Relaxed structures: ScGa2AlO6

In ScGa2AlO6, one Sc atom in 4 was replaced by Mg, Zr or Hf. All runs used one cell of 40 atoms, in which the atoms and the lattice relaxed.

ScGa2AlO6 (R3), relaxed in r2SCAN (VASP):
{"group": "R3", "cell": {"a": 5.041, "c": 13.423}, "sites": [["Al", "3a", 0, 0, 0.1484], ["Ga", "3a", 0, 0, 0.3572], ["Ga", "3a", 0, 0, 0.6466], ["O", "9b", 0.0087, 0.6485, 0.4147], ["O", "9b", 0.0269, 0.3024, 0.2478], ["Sc", "3a", 0, 0, 0.8604]]}

Mg substituting for Sc in ScGa2AlO6 (R3), 1 in 4, spin-polarized, relaxed in PBE (Quantum ESPRESSO):
{"group": "R3", "cell": {"a": 10.159, "c": 13.559}, "sites": [["Al", "3a", 0, 0, 0.1484], ["Al", "9b", 0.1691, 0.3386, 0.482], ["Ga", "3a", 0, 0, 0.3582], ["Ga", "3a", 0, 0, 0.6505], ["Ga", "9b", 0.0033, 0.5036, 0.6439], ["Ga", "9b", 0.1672, 0.3351, 0.6905], ["Mg", "3a", 0, 0, 0.8583], ["O", "9b", 0.013, 0.671, 0.0821], ["O", "9b", 0.0145, 0.172, 0.0823], ["O", "9b", 0.0264, 0.3458, 0.5808], ["O", "9b", 0.028, 0.8462, 0.5814], ["O", "9b", 0.1512, 0.14, 0.248], ["O", "9b", 0.157, 0.4868, 0.0824], ["O", "9b", 0.1581, 0.6845, 0.5812], ["O", "9b", 0.1613, 0.0061, 0.7481], ["Sc", "9b", 0.1673, 0.8319, 0.1923]]}

Zr substituting for Sc in ScGa2AlO6 (R3), 1 in 4, spin-polarized, relaxed in PBE (Quantum ESPRESSO):
{"group": "R3", "cell": {"a": 10.254, "c": 13.649}, "sites": [["Al", "3a", 0, 0, 0.1485], ["Al", "9b", 0.0048, 0.5031, 0.148], ["Ga", "3a", 0, 0, 0.3576], ["Ga", "3a", 0, 0, 0.6398], ["Ga", "9b", 0.0015, 0.5007, 0.36], ["Ga", "9b", 0.1664, 0.3362, 0.9798], ["O", "9b", 0.0136, 0.1707, 0.0816], ["O", "9b", 0.0149, 0.6722, 0.082], ["O", "9b", 0.0261, 0.8426, 0.5809], ["O", "9b", 0.0282, 0.3437, 0.5814], ["O", "9b", 0.1504, 0.1392, 0.2476], ["O", "9b", 0.1539, 0.68, 0.5796], ["O", "9b", 0.1583, 0.4868, 0.0822], ["O", "9b", 0.1633, 0.0125, 0.7494], ["Sc", "9b", 0.0022, 0.5005, 0.859], ["Zr", "3a", 0, 0, 0.8599]]}

Hf substituting for Sc in ScGa2AlO6 (R3), 1 in 4, relaxed in PBE (Quantum ESPRESSO):
{"group": "R3", "cell": {"a": 10.254, "c": 13.67}, "sites": [["Al", "3a", 0, 0, 0.1485], ["Al", "9b", 0.0052, 0.5036, 0.1481], ["Ga", "3a", 0, 0, 0.3578], ["Ga", "3a", 0, 0, 0.6366], ["Ga", "9b", 0.0009, 0.5001, 0.3599], ["Ga", "9b", 0.1661, 0.3353, 0.9799], ["Hf", "3a", 0, 0, 0.8559], ["O", "9b", 0.0136, 0.1707, 0.0821], ["O", "9b", 0.0144, 0.6722, 0.0818], ["O", "9b", 0.026, 0.8411, 0.5805], ["O", "9b", 0.028, 0.3429, 0.5823], ["O", "9b", 0.1509, 0.139, 0.2478], ["O", "9b", 0.1564, 0.6794, 0.5798], ["O", "9b", 0.1584, 0.4867, 0.0824], ["O", "9b", 0.1637, 0.0122, 0.7503], ["Sc", "9b", 0.0033, 0.5007, 0.8588]]}

Hf substituting for Sc in ScGa2AlO6 (R3), 1 in 4, relaxed in r2SCAN (VASP):
{"group": "R3", "cell": {"a": 10.145, "c": 13.485}, "sites": [["Al", "3a", 0, 0, 0.1484], ["Al", "9b", 0.0045, 0.5034, 0.1482], ["Ga", "3a", 0, 0, 0.357], ["Ga", "3a", 0, 0, 0.6401], ["Ga", "9b", 0.001, 0.5005, 0.359], ["Ga", "9b", 0.1656, 0.3355, 0.981], ["Hf", "3a", 0, 0, 0.8577], ["O", "9b", 0.0135, 0.1704, 0.0813], ["O", "9b", 0.0146, 0.6719, 0.081], ["O", "9b", 0.028, 0.8436, 0.5811], ["O", "9b", 0.0305, 0.3454, 0.5821], ["O", "9b", 0.1514, 0.1368, 0.2477], ["O", "9b", 0.1547, 0.6785, 0.5793], ["O", "9b", 0.1575, 0.487, 0.0817], ["O", "9b", 0.1629, 0.0123, 0.7498], ["Sc", "9b", 0.0029, 0.5006, 0.86]]}
